Relaxed structures: In2GaAlAs4

In In2GaAlAs4, one As atom in 16 (next to 2 Ga and 2 In) was replaced by P, Sb or Te. All runs used one cell of 32 atoms, in which the atoms and the lattice relaxed.

In2GaAlAs4 (P-4m2), relaxed in r2SCAN+D4:
{"group": "P-4m2", "cell": {"a": 4.143, "c": 11.761}, "sites": [["Al", "1c", 0.5, 0.5, 0.5], ["As", "2g", 0, 0.5, 0.1151], ["As", "2g", 0, 0.5, 0.6141], ["Ga", "1b", 0.5, 0.5, 0], ["In", "2e", 0, 0, 0.2503]]}

In2GaAlAs4 (P-4m2), relaxed in HSE06:
{"group": "P-4m2", "cell": {"a": 4.16, "c": 11.823}, "sites": [["Al", "1c", 0.5, 0.5, 0.5], ["As", "2g", 0, 0.5, 0.1157], ["As", "2g", 0, 0.5, 0.6144], ["Ga", "1b", 0.5, 0.5, 0], ["In", "2e", 0, 0, 0.2505]]}

In2GaAlAs4 (P-4m2), relaxed in HISS+SOC:
{"group": "P-4m2", "cell": {"a": 4.132, "c": 11.745}, "sites": [["Al", "1c", 0.5, 0.5, 0.5], ["As", "2g", 0, 0.5, 0.1155], ["As", "2g", 0, 0.5, 0.615], ["Ga", "1b", 0.5, 0.5, 0], ["In", "2e", 0, 0, 0.2501]]}

P substituting for As (next to 2 Ga and 2 In) in In2GaAlAs4 (P-4m2), 1 in 16, relaxed in r2SCAN:
32
Lattice="0 8.2998 0 -8.2937 0 0 4.1468 4.1499 11.7773" pbc="T T T"
Ga -6.27 2.075 0.036
Ga -2.024 2.075 0.036
Ga -6.224 6.225 -0.001
Ga -2.07 6.225 -0.001
As -4.147 2.075 1.353
P 0 2.075 1.355
As -4.147 6.225 1.358
As 0 6.225 1.359
In -4.147 4.145 2.95
In 0 4.108 2.907
In -4.147 8.305 2.95
In 0 8.341 2.907
As -6.234 4.141 4.532
As -2.06 4.141 4.532
As -6.234 8.309 4.532
As -2.06 8.309 4.532
Al -2.062 6.225 5.871
Al 2.062 6.225 5.871
Al -2.066 10.375 5.893
Al 2.066 10.375 5.893
As -4.147 6.225 7.209
As 0 6.225 7.234
As -4.147 10.375 7.229
As 0 10.375 7.26
In -4.147 4.154 8.821
In -4.147 8.295 8.821
In 0 4.163 8.851
In 0 8.287 8.851
As -2.086 4.16 10.434
As 2.086 4.16 10.434
As -2.086 8.29 10.434
As 2.086 8.29 10.434

P substituting for As (next to 2 Ga and 2 In) in In2GaAlAs4 (P-4m2), 1 in 16, relaxed in PBEsol:
32
Lattice="0 8.2875 0 -8.2812 0 0 4.1406 4.1437 11.7253" pbc="T T T"
Ga -6.263 2.072 0.038
Ga -2.018 2.072 0.038
Ga -6.214 6.216 -0.001
Ga -2.067 6.216 -0.001
As -4.141 2.072 1.346
P 0 2.072 1.35
As -4.141 6.216 1.353
As 0 6.216 1.354
In -4.141 4.138 2.936
In 0 4.1 2.891
In -4.141 8.294 2.936
In 0 8.331 2.891
As -6.225 4.134 4.508
As -2.056 4.134 4.508
As -6.225 8.297 4.508
As -2.056 8.297 4.508
Al -2.058 6.216 5.843
Al 2.058 6.216 5.843
Al -2.062 10.359 5.868
Al 2.062 10.359 5.868
As -4.141 6.216 7.179
As 0 6.216 7.206
As -4.141 10.359 7.201
As 0 10.359 7.236
In -4.141 4.149 8.783
In 0 4.158 8.815
In -4.141 8.282 8.783
In 0 8.273 8.815
As -2.083 4.155 10.388
As 2.083 4.155 10.388
As -2.083 8.277 10.388
As 2.083 8.277 10.388

P substituting for As (next to 2 Ga and 2 In) in In2GaAlAs4 (P-4m2), 1 in 16, relaxed in r2SCAN+D4:
32
Lattice="0 8.2704 0 -8.264 0 0 4.132 4.1352 11.7358" pbc="T T T"
Ga -6.247 2.068 0.037
Ga -2.017 2.068 0.037
Ga -6.202 6.203 -0.001
Ga -2.062 6.203 -0.001
As -4.132 2.068 1.347
P 0 2.068 1.349
As -4.132 6.203 1.352
As 0 6.203 1.354
In -4.132 4.13 2.939
In 0 4.093 2.896
In -4.132 8.276 2.939
In 0 8.312 2.896
As -6.212 4.126 4.517
As -2.052 4.126 4.517
As -6.212 8.279 4.517
As -2.052 8.279 4.517
Al -2.054 6.203 5.85
Al 2.054 6.203 5.85
Al -2.059 10.338 5.873
Al 2.058 10.338 5.873
As -4.132 6.203 7.183
As 0 6.203 7.209
As -4.132 10.338 7.203
As 0 10.338 7.235
In -4.132 4.14 8.79
In 0 4.149 8.821
In -4.132 8.266 8.79
In 0 8.257 8.821
As -2.078 4.146 10.399
As 2.078 4.146 10.399
As -2.078 8.26 10.399
As 2.078 8.26 10.399

P substituting for As (next to 2 Ga and 2 In) in In2GaAlAs4 (P-4m2), 1 in 16, relaxed in HSE06:
32
Lattice="0 8.3034 0 -8.2976 0 0 4.1488 4.1517 11.7965" pbc="T T T"
Ga -6.273 2.076 0.037
Ga -2.024 2.076 0.037
Ga -6.227 6.228 -0.001
Ga -2.071 6.228 -0.001
As -4.149 2.076 1.362
P 0 2.076 1.364
As -4.149 6.228 1.366
As 0 6.228 1.367
In 0 4.11 2.914
In 0 8.345 2.914
In -4.149 4.147 2.957
In -4.149 8.309 2.957
As -6.237 4.143 4.537
As -2.061 4.143 4.537
As -6.237 8.312 4.537
As -2.061 8.312 4.537
Al -2.063 6.228 5.88
Al 2.063 6.228 5.88
Al -2.067 10.379 5.903
Al 2.067 10.379 5.903
As -4.149 6.228 7.224
As 0 6.228 7.249
As -4.149 10.379 7.244
As 0 10.379 7.275
In -4.149 4.156 8.833
In -4.149 8.299 8.833
In 0 4.165 8.863
In 0 8.29 8.863
As -2.087 4.162 10.445
As 2.087 4.162 10.445
As -2.087 8.293 10.445
As 2.087 8.293 10.445

P substituting for As (next to 2 Ga and 2 In) in In2GaAlAs4 (P-4m2), 1 in 16, relaxed in HISS+SOC:
32
Lattice="0 8.248 0 -8.2422 0 0 4.1211 4.124 11.72" pbc="T T T"
Ga -6.231 2.062 0.036
Ga -2.011 2.062 0.036
Ga -6.185 6.186 -0.001
Ga -2.057 6.186 -0.001
As -4.121 2.062 1.351
P 0 2.062 1.353
As -4.121 6.186 1.355
As 0 6.186 1.356
In -4.121 4.119 2.933
In 0 4.083 2.891
In -4.121 8.253 2.933
In 0 8.289 2.891
As -6.195 4.115 4.5
As -2.047 4.115 4.5
As -6.195 8.257 4.5
As -2.047 8.257 4.5
Al -2.049 6.186 5.842
Al 2.049 6.186 5.842
Al -2.053 10.31 5.865
Al 2.053 10.31 5.865
As -4.121 6.186 7.184
As 0 6.186 7.21
As -4.121 10.31 7.204
As 0 10.31 7.235
In -4.121 4.128 8.78
In 0 4.137 8.81
In -4.121 8.244 8.78
In 0 8.235 8.81
As -2.073 4.134 10.379
As 2.073 4.134 10.379
As -2.073 8.238 10.379
As 2.073 8.238 10.379

Sb substituting for As (next to 2 Ga and 2 In) in In2GaAlAs4 (P-4m2), 1 in 16, relaxed in r2SCAN:
32
Lattice="0 8.354 0 -8.3632 0 0 4.1816 4.177 11.8518" pbc="T T T"
Ga -6.266 6.265 0.002
Ga -2.098 6.265 0.002
As -4.182 2.088 1.361
Sb 0 2.088 1.375
As -4.182 6.265 1.362
As 0 6.265 1.364
In -4.182 4.184 2.958
In -4.182 8.347 2.958
In 0 4.267 3.058
In 0 8.264 3.058
As -6.243 4.197 4.599
As -2.121 4.197 4.599
As -6.243 8.334 4.599
As -2.121 8.334 4.599
Al -6.259 2.088 5.916
Al -2.105 2.088 5.916
Al -6.247 6.265 5.964
Al -2.116 6.265 5.964
As 0 10.442 7.222
As -4.182 6.265 7.329
As 0 6.265 7.274
As -4.182 10.442 7.284
In 0 4.15 8.84
In 0 8.381 8.84
In -4.182 4.166 8.902
In -4.182 8.365 8.902
As -2.065 4.157 10.458
As 2.065 4.157 10.458
As -2.065 8.374 10.458
As 2.065 8.374 10.458
Ga -2 6.265 11.777
Ga 2 6.265 11.777

Sb substituting for As (next to 2 Ga and 2 In) in In2GaAlAs4 (P-4m2), 1 in 16, relaxed in PBEsol:
32
Lattice="0 8.3408 0 -8.3501 0 0 4.175 4.1704 11.7955" pbc="T T T"
Ga -6.256 6.256 0.002
Ga -2.094 6.256 0.002
As -4.175 2.085 1.357
Sb 0 2.085 1.369
As -4.175 6.256 1.355
As 0 6.256 1.358
In -4.175 4.178 2.942
In -4.175 8.333 2.942
In 0 4.261 3.043
In 0 8.251 3.043
As -6.232 4.19 4.573
As -2.118 4.19 4.573
As -6.232 8.321 4.573
As -2.118 8.321 4.573
Al -6.247 2.085 5.886
Al -2.103 2.085 5.886
Al -6.237 6.256 5.936
Al -2.113 6.256 5.936
As 0 6.256 7.243
As 0 10.426 7.188
As -4.175 6.256 7.3
As -4.175 10.426 7.254
In 0 4.142 8.798
In 0 8.369 8.798
In -4.175 4.159 8.863
In -4.175 8.352 8.863
As -2.061 4.15 10.408
As 2.061 4.15 10.408
As -2.061 8.361 10.408
As 2.061 8.361 10.408
Ga -1.997 6.256 11.72
Ga 1.997 6.256 11.72

Sb substituting for As (next to 2 Ga and 2 In) in In2GaAlAs4 (P-4m2), 1 in 16, relaxed in r2SCAN+D4:
32
Lattice="0 8.3238 0 -8.3335 0 0 4.1668 4.1619 11.8092" pbc="T T T"
Ga -6.243 6.243 0.002
Ga -2.09 6.243 0.002
As -4.167 2.081 1.355
Sb 0 2.081 1.369
As -4.167 6.243 1.356
As 0 6.243 1.358
In -4.167 4.169 2.947
In -4.167 8.317 2.947
In 0 4.252 3.047
In 0 8.234 3.047
As -6.22 4.182 4.583
As -2.114 4.182 4.583
As -6.22 8.304 4.583
As -2.114 8.304 4.583
Al -6.236 2.081 5.894
Al -2.098 2.081 5.894
Al -6.224 6.243 5.943
Al -2.109 6.243 5.943
As 0 6.243 7.247
As 0 10.405 7.194
As -4.167 6.243 7.304
As -4.167 10.405 7.257
In 0 4.134 8.808
In 0 8.351 8.808
In -4.167 4.151 8.872
In -4.167 8.335 8.872
As -2.057 4.141 10.421
As 2.057 4.141 10.421
As -2.057 8.345 10.421
As 2.057 8.345 10.421
Ga -1.993 6.243 11.734
Ga 1.993 6.243 11.734

Sb substituting for As (next to 2 Ga and 2 In) in In2GaAlAs4 (P-4m2), 1 in 16, relaxed in HSE06:
32
Lattice="0 8.3566 0 -8.3661 0 0 4.1831 4.1783 11.8717" pbc="T T T"
Ga -6.268 6.267 0.002
Ga -2.098 6.267 0.002
As -4.183 2.089 1.37
Sb 0 2.089 1.381
As -4.183 6.267 1.371
As 0 6.267 1.374
In -4.183 4.185 2.966
In -4.183 8.35 2.966
In 0 4.266 3.063
In 0 8.269 3.063
As -6.245 4.197 4.603
As -2.121 4.197 4.603
As -6.245 8.338 4.603
As -2.121 8.338 4.603
Al -6.261 2.089 5.926
Al -2.105 2.089 5.926
Al -6.25 6.267 5.972
Al -2.116 6.267 5.972
As 0 10.446 7.239
As -4.183 6.267 7.342
As 0 6.267 7.289
As -4.183 10.446 7.299
In -4.183 4.168 8.914
In 0 4.152 8.854
In -4.183 8.367 8.914
In 0 8.382 8.854
As -2.066 4.158 10.47
As 2.066 4.158 10.47
As -2.066 8.377 10.47
As 2.066 8.377 10.47
Ga -2.002 6.267 11.797
Ga 2.002 6.267 11.797

Sb substituting for As (next to 2 Ga and 2 In) in In2GaAlAs4 (P-4m2), 1 in 16, relaxed in HISS+SOC:
32
Lattice="0 8.301 0 -8.3101 0 0 4.1551 4.1505 11.7947" pbc="T T T"
Ga -6.226 6.226 0.002
Ga -2.084 6.226 0.002
As -4.155 2.075 1.359
Sb 0 2.075 1.37
As -4.155 6.226 1.36
As 0 6.226 1.363
In -4.155 4.157 2.942
In -4.155 8.294 2.942
In 0 4.238 3.039
In 0 8.214 3.039
As -6.204 4.17 4.566
As -2.106 4.17 4.566
As -6.204 8.282 4.566
As -2.106 8.282 4.566
Al -6.219 2.075 5.887
Al -2.091 2.075 5.887
Al -6.208 6.226 5.934
Al -2.102 6.226 5.934
As 0 6.226 7.249
As 0 10.376 7.199
As -4.155 6.226 7.303
As -4.155 10.376 7.259
In 0 4.125 8.801
In 0 8.327 8.801
In -4.155 4.14 8.861
In -4.155 8.311 8.861
As -2.052 4.13 10.404
As 2.052 4.13 10.404
As -2.052 8.321 10.404
As 2.052 8.321 10.404
Ga -1.988 6.226 11.721
Ga 1.988 6.226 11.721

Te substituting for As (next to 2 Ga and 2 In) in In2GaAlAs4 (P-4m2), 1 in 16, relaxed in r2SCAN:
32
Lattice="0 8.4011 0 -8.403 0 0 4.2015 4.2005 11.8683" pbc="T T T"
Ga -6.278 6.301 0.001
Ga -2.125 6.301 0.001
As 0 6.301 1.345
As -4.201 2.1 1.389
Te 0 2.1 1.382
As -4.201 6.301 1.366
In -4.201 4.221 2.96
In -4.201 8.381 2.96
In 0 4.37 3.116
In 0 8.232 3.116
As -6.263 4.208 4.614
As -2.14 4.208 4.614
As -6.263 8.394 4.614
As -2.14 8.394 4.614
Al -6.296 10.501 5.945
Al -2.107 10.501 5.945
Al -6.284 6.301 5.969
Al -2.119 6.301 5.969
As -4.201 6.301 7.317
As 0 6.301 7.279
As -4.201 10.501 7.289
As 0 10.501 7.256
In -4.201 4.195 8.896
In 0 4.186 8.86
In -4.201 8.406 8.896
In 0 8.415 8.86
As -2.087 4.17 10.47
As 2.087 4.17 10.47
As -2.087 8.432 10.47
As 2.087 8.432 10.47
Ga -1.929 6.301 11.718
Ga 1.929 6.301 11.718

Te substituting for As (next to 2 Ga and 2 In) in In2GaAlAs4 (P-4m2), 1 in 16, relaxed in PBEsol:
32
Lattice="0 8.3821 0 -8.3884 0 0 4.1942 4.191 11.8138" pbc="T T T"
Ga -6.267 6.287 0.002
Ga -2.121 6.287 0.002
As 0 6.287 1.334
As -4.194 2.096 1.388
Te 0 2.096 1.374
As -4.194 6.287 1.359
In -4.194 4.212 2.947
In -4.194 8.361 2.947
In 0 4.359 3.1
In 0 8.215 3.1
As -6.251 4.197 4.589
As -2.137 4.197 4.589
As -6.251 8.376 4.589
As -2.137 8.376 4.589
Al -6.275 6.287 5.939
Al -2.114 6.287 5.939
Al -6.286 10.478 5.919
Al -2.103 10.478 5.919
As 0 6.287 7.248
As 0 10.478 7.23
As -4.194 6.287 7.284
As -4.194 10.478 7.26
In 0 4.179 8.822
In 0 8.394 8.822
In -4.194 4.188 8.854
In -4.194 8.385 8.854
As -2.086 4.16 10.421
As 2.086 4.16 10.421
As -2.086 8.413 10.421
As 2.086 8.413 10.421
Ga -1.929 6.287 11.669
Ga 1.929 6.287 11.669

Te substituting for As (next to 2 Ga and 2 In) in In2GaAlAs4 (P-4m2), 1 in 16, relaxed in r2SCAN+D4:
32
Lattice="0 8.3719 0 -8.373 0 0 4.1865 4.1859 11.8214" pbc="T T T"
Ga -6.255 6.279 0.001
Ga -2.118 6.279 0.001
As 0 6.279 1.336
As -4.186 2.093 1.384
Te 0 2.093 1.376
As -4.186 6.279 1.359
In -4.186 4.206 2.948
In -4.186 8.351 2.948
In 0 4.355 3.103
In 0 8.203 3.103
As -6.24 4.193 4.596
As -2.133 4.193 4.596
As -6.24 8.364 4.596
As -2.133 8.364 4.596
Al -6.261 6.279 5.946
Al -2.112 6.279 5.946
Al -6.273 10.465 5.921
Al -2.1 10.465 5.921
As 0 6.279 7.25
As 0 10.465 7.226
As -4.186 6.279 7.289
As -4.186 10.465 7.26
In 0 4.172 8.826
In 0 8.386 8.826
In -4.186 4.18 8.862
In -4.186 8.378 8.862
As -2.08 4.155 10.43
As 2.08 4.155 10.43
As -2.08 8.403 10.43
As 2.08 8.403 10.43
Ga -1.923 6.279 11.672
Ga 1.923 6.279 11.672

Te substituting for As (next to 2 Ga and 2 In) in In2GaAlAs4 (P-4m2), 1 in 16, relaxed in HSE06:
32
Lattice="0 8.4033 0 -8.406 0 0 4.203 4.2016 11.8973" pbc="T T T"
Ga -6.283 6.302 0.004
Ga -2.123 6.302 0.004
As -4.203 2.101 1.4
Te 0 2.101 1.385
As -4.203 6.302 1.376
As 0 6.302 1.359
In -4.203 4.223 2.972
In -4.203 8.382 2.972
In 0 4.367 3.127
In 0 8.238 3.127
As -6.265 4.206 4.621
As -2.141 4.206 4.621
As -6.265 8.399 4.621
As -2.141 8.399 4.621
Al -6.287 6.302 5.978
Al -2.119 6.302 5.978
Al -6.296 10.504 5.964
Al -2.11 10.504 5.964
As -4.203 6.302 7.332
As 0 6.302 7.295
As -4.203 10.504 7.318
As 0 10.504 7.281
In -4.203 4.201 8.916
In 0 4.191 8.88
In -4.203 8.403 8.916
In 0 8.414 8.88
As -2.088 4.171 10.49
As 2.088 4.171 10.49
As -2.088 8.434 10.49
As 2.088 8.434 10.49
Ga -1.928 6.302 11.744
Ga 1.928 6.302 11.744
